Relaxed structures: CaCu2Ga3

In CaCu2Ga3, every Cu atom was replaced by Pd or Ag. Each began in the structure of CaCu2Ga3, and the atoms and the lattice relaxed within its symmetry.

CaCu2Ga3 (P6/mmm), relaxed in PBEsol (VASP):
{"group": "P6/mmm", "cell": {"a": 5.317, "c": 4.011}, "sites": [["Ca", "1a", 0, 0, 0], ["Cu", "2c", "1/3", "2/3", 0], ["Ga", "3g", 0, 0.5, 0.5]]}

CaCu2Ga3 (P6/mmm), relaxed in LDA (GPAW):
{"group": "P6/mmm", "cell": {"a": 5.264, "c": 3.971}, "sites": [["Ca", "1a", 0, 0, 0], ["Cu", "2c", "1/3", "2/3", 0], ["Ga", "3g", 0, 0.5, 0.5]]}

CaCu2Ga3 (P6/mmm), relaxed in BEEF-vdW (VASP):
{"group": "P6/mmm", "cell": {"a": 5.449, "c": 4.118}, "sites": [["Ca", "1a", 0, 0, 0], ["Cu", "2c", "1/3", "2/3", 0], ["Ga", "3g", 0, 0.5, 0.5]]}

CaPd2Ga3 (P6/mmm), relaxed in PBEsol (VASP):
{"group": "P6/mmm", "cell": {"a": 5.363, "c": 4.195}, "sites": [["Ca", "1a", 0, 0, 0], ["Ga", "3g", 0, 0.5, 0.5], ["Pd", "2c", "1/3", "2/3", 0]]}

CaPd2Ga3 (P6/mmm), relaxed in LDA (GPAW):
{"group": "P6/mmm", "cell": {"a": 5.327, "c": 4.135}, "sites": [["Ca", "1a", 0, 0, 0], ["Ga", "3g", 0, 0.5, 0.5], ["Pd", "2c", "1/3", "2/3", 0]]}

CaPd2Ga3 (P6/mmm), relaxed in BEEF-vdW (VASP):
{"group": "P6/mmm", "cell": {"a": 5.467, "c": 4.328}, "sites": [["Ca", "1a", 0, 0, 0], ["Ga", "3g", 0, 0.5, 0.5], ["Pd", "2c", "1/3", "2/3", 0]]}

CaAg2Ga3 (P6/mmm), unstable to distortion according to a learned potential, relaxed in PBEsol (VASP):
{"group": "P6/mmm", "cell": {"a": 5.447, "c": 4.386}, "sites": [["Ag", "2c", "1/3", "2/3", 0], ["Ca", "1a", 0, 0, 0], ["Ga", "3g", 0, 0.5, 0.5]]}

CaAg2Ga3 (P6/mmm), unstable to distortion according to a learned potential, relaxed in LDA (GPAW):
{"group": "P6/mmm", "cell": {"a": 5.39, "c": 4.322}, "sites": [["Ag", "2c", "1/3", "2/3", 0], ["Ca", "1a", 0, 0, 0], ["Ga", "3g", 0, 0.5, 0.5]]}

CaAg2Ga3 (P6/mmm), unstable to distortion according to a learned potential, relaxed in BEEF-vdW (VASP):
{"group": "P6/mmm", "cell": {"a": 5.6, "c": 4.544}, "sites": [["Ag", "2c", "1/3", "2/3", 0], ["Ca", "1a", 0, 0, 0], ["Ga", "3g", 0, 0.5, 0.5]]}

CaAg2Ga3 (P6/mmm), held on the lattice of CaCu2Ga3, relaxed in PBEsol (VASP):
{"group": "P6/mmm", "cell": {"a": 5.317, "c": 4.011}, "sites": [["Ag", "2c", "1/3", "2/3", 0], ["Ca", "1a", 0, 0, 0], ["Ga", "3g", 0, 0.5, 0.5]]}

CaAg2Ga3 (P6/mmm), held on the lattice of CaCu2Ga3, relaxed in LDA (GPAW):
{"group": "P6/mmm", "cell": {"a": 5.264, "c": 3.971}, "sites": [["Ag", "2c", "1/3", "2/3", 0], ["Ca", "1a", 0, 0, 0], ["Ga", "3g", 0, 0.5, 0.5]]}

CaAg2Ga3 (P6/mmm), held on the lattice of CaCu2Ga3, relaxed in BEEF-vdW (VASP):
{"group": "P6/mmm", "cell": {"a": 5.449, "c": 4.118}, "sites": [["Ag", "2c", "1/3", "2/3", 0], ["Ca", "1a", 0, 0, 0], ["Ga", "3g", 0, 0.5, 0.5]]}

CaAg2Ga3 (P6/mmm), held on the lattice of CaCu2Ga3, relaxed in r2SCAN (VASP):
{"group": "P6/mmm", "cell": {"a": 5.341, "c": 4.029}, "sites": [["Ag", "2c", "1/3", "2/3", 0], ["Ca", "1a", 0, 0, 0], ["Ga", "3g", 0, 0.5, 0.5]]}
